Trigonal SnGeTe3 from first principles

The starting structure is a calculated one from the Alexandria database (agm002215255).

We optimised the atoms and lattice with plane-wave r2SCAN+rVV10 in VASP, keeping the symmetry.

Computing times, on virtual CPUs of a shared Intel Xeon server
Method | k-points | One run
r2SCAN+rVV10 (VASP) | 5×5×4 | 5.3 min on 2 CPUs
SCAN (VASP) | 5×5×4 | 4.9 min on 1 CPU
MGGAC (VASP) | 5×5×4 | 2.9 min on 2 CPUs
HSE06 (VASP) | 6×6×4 | 17 min on 16 CPUs
One run is the wall time to compute the 10-atom cell from scratch, at fixed geometry with those k-points, plus any analysis of its bands, orbitals and charges, which differs between methods. HSE06 (VASP) takes its exact exchange from every second k-point along each axis.

The density of states is a broadened average over interpolated bands, and can be 20% or more from the value at the Fermi level itself.

Property | r2SCAN+rVV10
Formation energy (eV/atom) | −0.160
Volume per atom (Å³) | 31.85
Density of states at E_F (states/eV per atom) | 0.37

It has no band gap in r2SCAN+rVV10, and the states at the Fermi level are mainly Te p. It has none in HSE06 either.

The crystal is trigonal (P-31m). Its primitive cell in extended XYZ format, in Å:
10
Lattice="-3.5825 -6.205 0 7.1649 0 0 0 0 7.1634" pbc="T T T"
Ge 0 0 1.215
Ge 0 0 5.949
Sn 3.582 -2.068 0
Sn 0 -4.137 0
Te -1.231 -2.133 2.003
Te -2.351 -4.072 5.161
Te 2.463 0 2.003
Te 4.702 0 5.161
Te 2.351 -4.072 2.003
Te 1.231 -2.133 5.161